Relaxed structures: Mo2SSe2Te

Biaxial strain was applied to Mo2SSe2Te in the (001) plane. Positive strain is tensile. Indices refer to the conventional cell of the ordered crystal (Pm). The atoms and the rest of the lattice relaxed, so that the only stress is the imposed one.

Mo2SSe2Te (Pm), relaxed in HSE06+D3 (VASP):
{"group": "Pm", "cell": {"a": 5.673, "b": 3.284, "c": 6.884, "beta": 104.44}, "sites": [["Mo", "1a", 0.6698, 0, 0.0115], ["Mo", "1b", 0.1704, 0.5, 0.0108], ["S", "1b", 0.9042, 0.5, 0.2299], ["Se", "1a", 0.2622, 0, 0.7646], ["Se", "1a", 0.4099, 0, 0.2595], ["Te", "1b", 0.7507, 0.5, 0.7258]]}

Mo2SSe2Te (Pm), relaxed in rVV10 (our DFT code):
{"group": "Pm", "cell": {"a": 5.84, "b": 3.38, "c": 6.903, "beta": 104.58}, "sites": [["Mo", "1a", 0.6702, 0, 0.0124], ["Mo", "1b", 0.1701, 0.5, 0.0109], ["S", "1b", 0.9045, 0.5, 0.2333], ["Se", "1a", 0.2625, 0, 0.7607], ["Se", "1a", 0.4095, 0, 0.2641], ["Te", "1b", 0.7505, 0.5, 0.7206]]}

Mo2SSe2Te (Pm), relaxed in r2SCAN+D3(BJ) (our DFT code):
{"group": "Pm", "cell": {"a": 5.745, "b": 3.324, "c": 6.861, "beta": 104.7}, "sites": [["Mo", "1a", 0.6699, 0, 0.0119], ["Mo", "1b", 0.1703, 0.5, 0.0106], ["S", "1b", 0.9051, 0.5, 0.2316], ["Se", "1a", 0.2619, 0, 0.7632], ["Se", "1a", 0.4101, 0, 0.2609], ["Te", "1b", 0.75, 0.5, 0.7238]]}

Mo2SSe2Te (Pm), relaxed in LDA (GPAW):
{"group": "Pm", "cell": {"a": 5.647, "b": 3.269, "c": 6.695, "beta": 104.91}, "sites": [["Mo", "1a", 0.6702, 0, 0.0126], ["Mo", "1b", 0.1704, 0.5, 0.0107], ["S", "1b", 0.9074, 0.5, 0.2372], ["Se", "1a", 0.2595, 0, 0.7567], ["Se", "1a", 0.4124, 0, 0.2671], ["Te", "1b", 0.7475, 0.5, 0.7177]]}

Mo2SSe2Te (Pm), -2% biaxial strain in the (001) plane, relaxed in HSE06+D3 (VASP):
{"group": "Pm", "cell": {"a": 5.561, "b": 3.219, "c": 6.95, "beta": 103.97}, "sites": [["Mo", "1a", 0.67, 0, 0.0116], ["Mo", "1b", 0.1702, 0.5, 0.0108], ["S", "1b", 0.9041, 0.5, 0.2309], ["Se", "1a", 0.2622, 0, 0.7639], ["Se", "1a", 0.4099, 0, 0.2598], ["Te", "1b", 0.7508, 0.5, 0.7251]]}

Mo2SSe2Te (Pm), -2% biaxial strain in the (001) plane, relaxed in rVV10 (our DFT code):
{"group": "Pm", "cell": {"a": 5.723, "b": 3.313, "c": 6.981, "beta": 103.99}, "sites": [["Mo", "1a", 0.6704, 0, 0.0123], ["Mo", "1b", 0.1699, 0.5, 0.0109], ["S", "1b", 0.9037, 0.5, 0.2338], ["Se", "1a", 0.2631, 0, 0.7607], ["Se", "1a", 0.4089, 0, 0.264], ["Te", "1b", 0.7513, 0.5, 0.7204]]}

Mo2SSe2Te (Pm), -2% biaxial strain in the (001) plane, relaxed in r2SCAN+D3(BJ) (our DFT code):
{"group": "Pm", "cell": {"a": 5.63, "b": 3.258, "c": 6.93, "beta": 104.18}, "sites": [["Mo", "1a", 0.6701, 0, 0.012], ["Mo", "1b", 0.1701, 0.5, 0.0106], ["S", "1b", 0.9049, 0.5, 0.2325], ["Se", "1a", 0.2621, 0, 0.7626], ["Se", "1a", 0.4099, 0, 0.2611], ["Te", "1b", 0.7503, 0.5, 0.7231]]}

Mo2SSe2Te (Pm), -2% biaxial strain in the (001) plane, relaxed in LDA (GPAW):
{"group": "Pm", "cell": {"a": 5.535, "b": 3.204, "c": 6.782, "beta": 104.33}, "sites": [["Mo", "1a", 0.6703, 0, 0.0126], ["Mo", "1b", 0.1702, 0.5, 0.0107], ["S", "1b", 0.9069, 0.5, 0.2375], ["Se", "1a", 0.2599, 0, 0.7567], ["Se", "1a", 0.4119, 0, 0.2666], ["Te", "1b", 0.7481, 0.5, 0.7179]]}

Mo2SSe2Te (Pm), -1% biaxial strain in the (001) plane, relaxed in HSE06+D3 (VASP):
{"group": "Pm", "cell": {"a": 5.617, "b": 3.252, "c": 6.916, "beta": 104.19}, "sites": [["Mo", "1a", 0.6699, 0, 0.0115], ["Mo", "1b", 0.1703, 0.5, 0.0108], ["S", "1b", 0.9041, 0.5, 0.2304], ["Se", "1a", 0.2623, 0, 0.7642], ["Se", "1a", 0.4099, 0, 0.2596], ["Te", "1b", 0.7509, 0.5, 0.7254]]}

Mo2SSe2Te (Pm), -1% biaxial strain in the (001) plane, relaxed in rVV10 (our DFT code):
{"group": "Pm", "cell": {"a": 5.781, "b": 3.347, "c": 6.942, "beta": 104.29}, "sites": [["Mo", "1a", 0.6703, 0, 0.0123], ["Mo", "1b", 0.17, 0.5, 0.0109], ["S", "1b", 0.9041, 0.5, 0.2335], ["Se", "1a", 0.2628, 0, 0.7607], ["Se", "1a", 0.4092, 0, 0.264], ["Te", "1b", 0.7509, 0.5, 0.7205]]}

Mo2SSe2Te (Pm), -1% biaxial strain in the (001) plane, relaxed in r2SCAN+D3(BJ) (our DFT code):
{"group": "Pm", "cell": {"a": 5.688, "b": 3.291, "c": 6.895, "beta": 104.43}, "sites": [["Mo", "1a", 0.67, 0, 0.0119], ["Mo", "1b", 0.1702, 0.5, 0.0106], ["S", "1b", 0.905, 0.5, 0.2321], ["Se", "1a", 0.262, 0, 0.7629], ["Se", "1a", 0.41, 0, 0.261], ["Te", "1b", 0.7502, 0.5, 0.7235]]}

Mo2SSe2Te (Pm), -1% biaxial strain in the (001) plane, relaxed in LDA (GPAW):
{"group": "Pm", "cell": {"a": 5.591, "b": 3.237, "c": 6.738, "beta": 104.63}, "sites": [["Mo", "1a", 0.6703, 0, 0.0126], ["Mo", "1b", 0.1703, 0.5, 0.0107], ["S", "1b", 0.9072, 0.5, 0.2374], ["Se", "1a", 0.2597, 0, 0.7567], ["Se", "1a", 0.4122, 0, 0.2669], ["Te", "1b", 0.7478, 0.5, 0.7178]]}

Mo2SSe2Te (Pm), +1% biaxial strain in the (001) plane, relaxed in HSE06+D3 (VASP):
{"group": "Pm", "cell": {"a": 5.731, "b": 3.317, "c": 6.849, "beta": 104.68}, "sites": [["Mo", "1a", 0.6697, 0, 0.0115], ["Mo", "1b", 0.1705, 0.5, 0.0108], ["S", "1b", 0.9042, 0.5, 0.2295], ["Se", "1a", 0.2623, 0, 0.7648], ["Se", "1a", 0.4099, 0, 0.2594], ["Te", "1b", 0.7507, 0.5, 0.726]]}

Mo2SSe2Te (Pm), +1% biaxial strain in the (001) plane, relaxed in rVV10 (our DFT code):
{"group": "Pm", "cell": {"a": 5.898, "b": 3.414, "c": 6.865, "beta": 104.88}, "sites": [["Mo", "1a", 0.6702, 0, 0.0124], ["Mo", "1b", 0.1702, 0.5, 0.0109], ["S", "1b", 0.9048, 0.5, 0.2332], ["Se", "1a", 0.2622, 0, 0.7607], ["Se", "1a", 0.4097, 0, 0.2642], ["Te", "1b", 0.7501, 0.5, 0.7206]]}

Mo2SSe2Te (Pm), +1% biaxial strain in the (001) plane, relaxed in r2SCAN+D3(BJ) (our DFT code):
{"group": "Pm", "cell": {"a": 5.803, "b": 3.357, "c": 6.827, "beta": 104.95}, "sites": [["Mo", "1a", 0.6698, 0, 0.0119], ["Mo", "1b", 0.1704, 0.5, 0.0106], ["S", "1b", 0.9053, 0.5, 0.2313], ["Se", "1a", 0.2618, 0, 0.7634], ["Se", "1a", 0.4101, 0, 0.2609], ["Te", "1b", 0.7499, 0.5, 0.724]]}

Mo2SSe2Te (Pm), +1% biaxial strain in the (001) plane, relaxed in LDA (GPAW):
{"group": "Pm", "cell": {"a": 5.704, "b": 3.302, "c": 6.652, "beta": 105.19}, "sites": [["Mo", "1a", 0.6701, 0, 0.0126], ["Mo", "1b", 0.1705, 0.5, 0.0107], ["S", "1b", 0.9076, 0.5, 0.2372], ["Se", "1a", 0.2593, 0, 0.7566], ["Se", "1a", 0.4125, 0, 0.2674], ["Te", "1b", 0.7473, 0.5, 0.7175]]}

Mo2SSe2Te (Pm), +2% biaxial strain in the (001) plane, relaxed in HSE06+D3 (VASP):
{"group": "Pm", "cell": {"a": 5.788, "b": 3.35, "c": 6.816, "beta": 104.93}, "sites": [["Mo", "1a", 0.6696, 0, 0.0114], ["Mo", "1b", 0.1706, 0.5, 0.0108], ["S", "1b", 0.9044, 0.5, 0.2292], ["Se", "1a", 0.2622, 0, 0.7651], ["Se", "1a", 0.41, 0, 0.2594], ["Te", "1b", 0.7505, 0.5, 0.7262]]}

Mo2SSe2Te (Pm), +2% biaxial strain in the (001) plane, relaxed in rVV10 (our DFT code):
{"group": "Pm", "cell": {"a": 5.956, "b": 3.448, "c": 6.827, "beta": 105.16}, "sites": [["Mo", "1a", 0.6701, 0, 0.0125], ["Mo", "1b", 0.1703, 0.5, 0.0109], ["S", "1b", 0.9052, 0.5, 0.233], ["Se", "1a", 0.262, 0, 0.7607], ["Se", "1a", 0.4099, 0, 0.2643], ["Te", "1b", 0.7498, 0.5, 0.7206]]}

Mo2SSe2Te (Pm), +2% biaxial strain in the (001) plane, relaxed in r2SCAN+D3(BJ) (our DFT code):
{"group": "Pm", "cell": {"a": 5.86, "b": 3.391, "c": 6.793, "beta": 105.21}, "sites": [["Mo", "1a", 0.6697, 0, 0.0119], ["Mo", "1b", 0.1705, 0.5, 0.0106], ["S", "1b", 0.9054, 0.5, 0.231], ["Se", "1a", 0.2618, 0, 0.7635], ["Se", "1a", 0.4102, 0, 0.2609], ["Te", "1b", 0.7497, 0.5, 0.7242]]}

Mo2SSe2Te (Pm), +2% biaxial strain in the (001) plane, relaxed in LDA (GPAW):
{"group": "Pm", "cell": {"a": 5.76, "b": 3.335, "c": 6.609, "beta": 105.47}, "sites": [["Mo", "1a", 0.6701, 0, 0.0127], ["Mo", "1b", 0.1706, 0.5, 0.0107], ["S", "1b", 0.9078, 0.5, 0.2371], ["Se", "1a", 0.2592, 0, 0.7564], ["Se", "1a", 0.4126, 0, 0.2677], ["Te", "1b", 0.747, 0.5, 0.7174]]}

Mo2SSe2Te (Pm), +2% biaxial strain in the (001) plane, other dimensions held, relaxed in HSE06+D3 (VASP):
{"group": "Pm", "cell": {"a": 5.788, "b": 3.35, "c": 6.887, "beta": 104.75}, "sites": [["Mo", "1a", 0.6696, 0, 0.0112], ["Mo", "1b", 0.1706, 0.5, 0.0107], ["S", "1b", 0.9034, 0.5, 0.2267], ["Se", "1a", 0.2631, 0, 0.7677], ["Se", "1a", 0.4093, 0, 0.2568], ["Te", "1b", 0.7514, 0.5, 0.7289]]}

Mo2SSe2Te (Pm), +2% biaxial strain in the (001) plane, other dimensions held, relaxed in rVV10 (our DFT code):
{"group": "Pm", "cell": {"a": 5.956, "b": 3.448, "c": 6.912, "beta": 104.86}, "sites": [["Mo", "1a", 0.6701, 0, 0.0121], ["Mo", "1b", 0.1702, 0.5, 0.0109], ["S", "1b", 0.9034, 0.5, 0.2299], ["Se", "1a", 0.2635, 0, 0.764], ["Se", "1a", 0.4088, 0, 0.2614], ["Te", "1b", 0.7514, 0.5, 0.7237]]}

Mo2SSe2Te (Pm), +2% biaxial strain in the (001) plane, other dimensions held, relaxed in r2SCAN+D3(BJ) (our DFT code):
{"group": "Pm", "cell": {"a": 5.86, "b": 3.391, "c": 6.869, "beta": 104.98}, "sites": [["Mo", "1a", 0.6696, 0, 0.0116], ["Mo", "1b", 0.1704, 0.5, 0.0106], ["S", "1b", 0.9041, 0.5, 0.2283], ["Se", "1a", 0.2629, 0, 0.7664], ["Se", "1a", 0.4093, 0, 0.2582], ["Te", "1b", 0.7509, 0.5, 0.727]]}

Mo2SSe2Te (Pm), +2% biaxial strain in the (001) plane, other dimensions held, relaxed in LDA (GPAW):
{"group": "Pm", "cell": {"a": 5.761, "b": 3.335, "c": 6.704, "beta": 105.18}, "sites": [["Mo", "1a", 0.6699, 0, 0.0123], ["Mo", "1b", 0.1706, 0.5, 0.0107], ["S", "1b", 0.9061, 0.5, 0.2335], ["Se", "1a", 0.2607, 0, 0.7603], ["Se", "1a", 0.4115, 0, 0.2642], ["Te", "1b", 0.7485, 0.5, 0.7211]]}
